Computed properties of BaGaO3 (Pm-3m)

BaGaO3 was built from BaInO3 (Amm2) by replacing In by Ga.

r2SCAN: meta-GGA DFT (VASP), gave the structure
PBEsol: plane-wave DFT (Quantum ESPRESSO), relaxed for itself
MACE-MPA-0: machine-learned potential, relaxed for itself
LDA: plane-wave DFT (VASP), relaxed for itself

Computing times, on virtual CPUs of a shared Intel Xeon server
Method | k-points | One run
r2SCAN (VASP) | 8×8×8 | not given
PBEsol (Quantum ESPRESSO) | 8×8×8 | 2.1 min on 1 CPU
LDA (VASP) | 8×8×8 | not given
r2SCAN-L (VASP) | 8×8×8 | not given
TPSS (VASP) | 8×8×8 | not given
MACE-MPA-0 | n/a | under 1 s on 1 CPU
One run is the wall time to compute the 5-atom cell from scratch, at fixed geometry with those k-points, plus any analysis of its bands, orbitals and charges, which differs between methods.

The density of states is a broadened average over interpolated bands, and can be 20% or more from the value at the Fermi level itself.

{"space_group": "Pm-3m (No. 221)", "abc_angstrom": [4.005, 4.005, 4.005], "angles": [90, 90, 90], "sites": [["O", "3d", 0, 0, 0.5], ["Ga", "1a", 0, 0, 0], ["Ba", "1b", 0.5, 0.5, 0.5]]}

Formation energy (eV/atom): r2SCAN gives −2.168, PBEsol gives −2.012, MACE-MPA-0 gives −2.080, LDA gives −2.354
Volume per atom (Å³): r2SCAN gives 12.85, PBEsol gives 12.74, MACE-MPA-0 gives 13.27, LDA gives 12.26
Bulk modulus (GPa): r2SCAN gives 144, PBEsol gives 140, MACE-MPA-0 gives 126, LDA gives 153
Density of states at E_F (states/eV per atom): r2SCAN gives 1.12, PBEsol gives 1.12, LDA gives 1.10
Shear modulus (GPa): r2SCAN gives 48, PBEsol gives 48, MACE-MPA-0 gives 50, LDA gives 50
Debye temperature from elasticity (K): r2SCAN gives 384, PBEsol gives 384, MACE-MPA-0 gives 393, LDA gives 391

It has no band gap in r2SCAN, and the states at the Fermi level are mainly O p. The hybrid HSE06 in the program VASP has no result, as it failed a test of convergence.

At 0 K, PBEsol finds no imaginary vibration at the zone centre.